Relaxed structures: NiFe

The outermost plane of Fe on both faces of a (001) film of NiFe was replaced by Mn, Cu or Ru. The film has 14 atoms in its cell. They relaxed, at the in-plane lattice that an earlier step gave it.

A (001) film of NiFe, about 9 Å thick ({110} on the underlying cubic axes), spin-polarized, relaxed in PBE:
14
Lattice="4.4035 0.0036 0 -1.5395 4.1256 0 0 0 20.4902" pbc="T T F"
Fe 2.202 0.002 6.575
Ni -0.77 2.063 6.622
Fe 0 0 7.67
Ni 1.432 2.065 7.694
Ni 2.202 0.002 8.986
Fe -0.77 2.063 9.001
Fe 0 0 10.245
Ni 1.432 2.065 10.245
Fe 2.202 0.002 11.489
Ni -0.77 2.063 11.505
Fe 0 0 12.82
Ni 1.432 2.065 12.796
Ni 2.202 0.002 13.868
Fe -0.77 2.063 13.916

A (001) film of NiFe, about 9 Å thick ({110} on the underlying cubic axes), with Mn for the outermost Fe, spin-polarized, relaxed in PBE:
14
Lattice="4.4035 0.0036 0 -1.5395 4.1256 0 0 0 20.3411" pbc="T T F"
Mn 2.202 0.002 6.276
Ni -0.77 2.063 6.573
Fe 0 0 7.658
Ni 1.432 2.065 7.657
Ni 2.202 0.002 8.866
Fe -0.77 2.063 8.965
Fe 0 0 10.171
Ni 1.432 2.065 10.171
Fe 2.202 0.002 11.376
Ni -0.77 2.063 11.475
Fe 0 0 12.683
Ni 1.432 2.065 12.684
Ni 2.202 0.002 13.768
Mn -0.77 2.063 14.066

A (001) film of NiFe, about 9 Å thick ({110} on the underlying cubic axes), with Cu for the outermost Fe, spin-polarized, relaxed in PBE:
14
Lattice="4.4035 0.0036 0 -1.5395 4.1256 0 0 0 20.3411" pbc="T T F"
Cu 2.202 0.002 6.414
Ni -0.77 2.063 6.57
Fe 0 0 7.632
Ni 1.432 2.065 7.66
Ni 2.202 0.002 8.906
Fe -0.77 2.063 8.957
Fe 0 0 10.171
Ni 1.432 2.065 10.171
Fe 2.202 0.002 11.384
Ni -0.77 2.063 11.435
Fe 0 0 12.709
Ni 1.432 2.065 12.681
Ni 2.202 0.002 13.772
Cu -0.77 2.063 13.927

A (001) film of NiFe, about 9 Å thick ({110} on the underlying cubic axes), with Ru for the outermost Fe, spin-polarized, relaxed in PBE:
14
Lattice="4.4035 0.0036 0 -1.5395 4.1256 0 0 0 20.3411" pbc="T T F"
Ru 2.202 0.002 6.463
Ni -0.77 2.063 6.479
Fe 0 0 7.558
Ni 1.432 2.065 7.632
Ni 2.202 0.002 8.939
Fe -0.77 2.063 8.894
Fe 0 0 10.171
Ni 1.432 2.065 10.171
Fe 2.202 0.002 11.447
Ni -0.77 2.063 11.402
Ni 1.432 2.065 12.709
Fe 0 0 12.783
Ni 2.202 0.002 13.862
Ru -0.77 2.063 13.878
